Relaxed structures: SiGeO4

Biaxial strain was applied to SiGeO4 in the (001) plane. Positive strain is tensile. Indices refer to the conventional cell of the ordered crystal (Cc). The atoms and the rest of the lattice relaxed, so that the only stress is the imposed one.

SiGeO4 (Cc), relaxed in r2SCAN (our DFT code) (doubtful: two programs disagree under PBEsol):
{"group": "Cc", "cell": {"a": 4.992, "b": 8.867, "c": 8.413, "beta": 90.06}, "sites": [["Ge", "4a", 0.0001, 0.1645, 0.4368], ["O", "4a", 0.1149, 0.1528, 0.2429], ["O", "4a", 0.249, 0.2009, 0.9461], ["O", "4a", 0.27, 0.2088, 0.5577], ["O", "4a", 0.3689, 0.4945, 0.5035], ["Si", "4a", 0.0005, 0.1631, 0.0631]]}

SiGeO4 (Cc), relaxed in r2SCAN-L (VASP):
{"group": "Cc", "cell": {"a": 4.982, "b": 8.864, "c": 8.399, "beta": 90.11}, "sites": [["Ge", "4a", 0.4999, 0.3332, 0.5634], ["O", "4a", 0.1208, 0.1525, 0.2577], ["O", "4a", 0.2476, 0.1972, 0.5574], ["O", "4a", 0.2698, 0.2101, 0.94], ["O", "4a", 0.3647, 0.4967, 0.9946], ["Si", "4a", 0.0005, 0.161, 0.437]]}

SiGeO4 (Cc), -0.8% biaxial strain in the (001) plane, relaxed in r2SCAN (our DFT code) (doubtful: two programs disagree under PBEsol):
{"group": "Cc", "cell": {"a": 4.952, "b": 8.795, "c": 8.431, "beta": 90.04}, "sites": [["Ge", "4a", 0.4998, 0.3356, 0.0638], ["O", "4a", 0.1374, 0.0054, 0.9962], ["O", "4a", 0.2274, 0.2943, 0.9422], ["O", "4a", 0.2486, 0.3025, 0.5541], ["O", "4a", 0.3841, 0.3484, 0.2572], ["Si", "4a", 0.4995, 0.3373, 0.4365]]}

SiGeO4 (Cc), -0.8% biaxial strain in the (001) plane, relaxed in PBEsol (our DFT code) (doubtful: two programs disagree under PBEsol):
{"group": "Cc", "cell": {"a": 4.968, "b": 8.811, "c": 8.445, "beta": 90.05}, "sites": [["Ge", "4a", 0.0001, 0.1646, 0.4363], ["O", "4a", 0.1193, 0.1519, 0.2427], ["O", "4a", 0.251, 0.1966, 0.9444], ["O", "4a", 0.2722, 0.205, 0.5595], ["O", "4a", 0.3602, 0.4945, 0.5036], ["Si", "4a", 0.0005, 0.1628, 0.0635]]}

SiGeO4 (Cc), -0.8% biaxial strain in the (001) plane, relaxed in r2SCAN-L (VASP):
{"group": "Cc", "cell": {"a": 4.942, "b": 8.795, "c": 8.408, "beta": 90.01}, "sites": [["Ge", "4a", 0.0004, 0.1645, 0.4362], ["O", "4a", 0.1226, 0.1513, 0.2422], ["O", "4a", 0.2495, 0.1964, 0.9427], ["O", "4a", 0.2722, 0.2051, 0.5612], ["O", "4a", 0.3582, 0.4945, 0.5042], ["Si", "4a", 0.0004, 0.1625, 0.0635]]}

SiGeO4 (Cc), +0.8% biaxial strain in the (001) plane, relaxed in r2SCAN (our DFT code) (doubtful: two programs disagree under PBEsol):
{"group": "Cc", "cell": {"a": 5.032, "b": 8.937, "c": 8.398, "beta": 90.07}, "sites": [["Ge", "4a", 0.5, 0.3353, 0.0626], ["O", "4a", 0.1247, 0.0056, 0.9968], ["O", "4a", 0.2326, 0.2881, 0.9426], ["O", "4a", 0.2535, 0.2957, 0.5537], ["O", "4a", 0.3864, 0.3459, 0.257], ["Si", "4a", 0.4995, 0.3365, 0.4374]]}

SiGeO4 (Cc), +0.8% biaxial strain in the (001) plane, relaxed in PBEsol (our DFT code) (doubtful: two programs disagree under PBEsol):
{"group": "Cc", "cell": {"a": 5.048, "b": 8.953, "c": 8.41, "beta": 90.09}, "sites": [["Ge", "4a", 0, 0.1648, 0.5626], ["O", "4a", 0.1272, 0.0058, 0.997], ["O", "4a", 0.233, 0.2889, 0.9407], ["O", "4a", 0.2539, 0.2965, 0.5552], ["O", "4a", 0.383, 0.3456, 0.2571], ["Si", "4a", 0.4996, 0.3364, 0.4374]]}

SiGeO4 (Cc), +0.8% biaxial strain in the (001) plane, relaxed in r2SCAN-L (VASP):
{"group": "Cc", "cell": {"a": 5.022, "b": 8.937, "c": 8.357, "beta": 90.03}, "sites": [["Ge", "4a", 0.4997, 0.3336, 0.5624], ["O", "4a", 0.121, 0.1538, 0.2575], ["O", "4a", 0.2445, 0.2014, 0.5579], ["O", "4a", 0.2669, 0.2128, 0.9393], ["O", "4a", 0.3708, 0.4959, 0.9953], ["Si", "4a", 0.0005, 0.1619, 0.4375]]}

SiGeO4 (Cc), +1.6% biaxial strain in the (001) plane, relaxed in r2SCAN (our DFT code) (doubtful: two programs disagree under PBEsol):
{"group": "Cc", "cell": {"a": 5.072, "b": 9.008, "c": 8.383, "beta": 90.09}, "sites": [["Ge", "4a", 0.4999, 0.3351, 0.9379], ["O", "4a", 0.1123, 0.1554, 0.243], ["O", "4a", 0.2438, 0.2079, 0.9466], ["O", "4a", 0.2645, 0.2152, 0.5572], ["O", "4a", 0.3822, 0.4943, 0.503], ["Si", "4a", 0.0005, 0.1638, 0.0622]]}

SiGeO4 (Cc), +1.6% biaxial strain in the (001) plane, relaxed in PBEsol (our DFT code) (doubtful: two programs disagree under PBEsol):
{"group": "Cc", "cell": {"a": 5.088, "b": 9.024, "c": 8.395, "beta": 90.1}, "sites": [["Ge", "4a", 0.0001, 0.1651, 0.562], ["O", "4a", 0.1204, 0.0058, 0.9972], ["O", "4a", 0.2358, 0.2855, 0.941], ["O", "4a", 0.2566, 0.293, 0.555], ["O", "4a", 0.3842, 0.3442, 0.257], ["Si", "4a", 0.4995, 0.3361, 0.4378]]}

SiGeO4 (Cc), +1.6% biaxial strain in the (001) plane, relaxed in r2SCAN-L (VASP):
{"group": "Cc", "cell": {"a": 5.062, "b": 9.008, "c": 8.343, "beta": 90.02}, "sites": [["Ge", "4a", 0.0001, 0.1661, 0.9383], ["O", "4a", 0.123, 0.0047, 0.504], ["O", "4a", 0.2355, 0.2846, 0.5604], ["O", "4a", 0.2577, 0.2947, 0.9427], ["O", "4a", 0.3809, 0.3451, 0.2425], ["Si", "4a", 0.4995, 0.3374, 0.062]]}

SiGeO4 (Cc), +1.6% biaxial strain in the (001) plane, other dimensions held, relaxed in r2SCAN (our DFT code) (doubtful: two programs disagree under PBEsol):
{"group": "Cc", "cell": {"a": 5.072, "b": 9.008, "c": 8.413, "beta": 90.06}, "sites": [["Ge", "4a", 0.5, 0.3351, 0.0623], ["O", "4a", 0.1175, 0.0056, 0.9969], ["O", "4a", 0.2348, 0.2851, 0.9439], ["O", "4a", 0.2552, 0.2926, 0.5523], ["O", "4a", 0.3897, 0.3446, 0.257], ["Si", "4a", 0.4995, 0.3363, 0.4376]]}

SiGeO4 (Cc), +1.6% biaxial strain in the (001) plane, other dimensions held, relaxed in PBEsol (our DFT code) (doubtful: two programs disagree under PBEsol):
{"group": "Cc", "cell": {"a": 5.088, "b": 9.024, "c": 8.427, "beta": 90.08}, "sites": [["Ge", "4a", 0, 0.165, 0.5623], ["O", "4a", 0.1201, 0.0058, 0.9971], ["O", "4a", 0.2351, 0.2858, 0.942], ["O", "4a", 0.2557, 0.2934, 0.5539], ["O", "4a", 0.3862, 0.3442, 0.257], ["Si", "4a", 0.4995, 0.3361, 0.4376]]}

SiGeO4 (Cc), +1.6% biaxial strain in the (001) plane, other dimensions held, relaxed in r2SCAN-L (VASP):
{"group": "Cc", "cell": {"a": 5.062, "b": 9.008, "c": 8.399, "beta": 90.1}, "sites": [["Ge", "4a", 0.0001, 0.1665, 0.9376], ["O", "4a", 0.122, 0.0041, 0.5046], ["O", "4a", 0.2348, 0.2844, 0.5585], ["O", "4a", 0.2563, 0.2958, 0.9444], ["O", "4a", 0.384, 0.3449, 0.2424], ["Si", "4a", 0.4996, 0.3379, 0.0624]]}
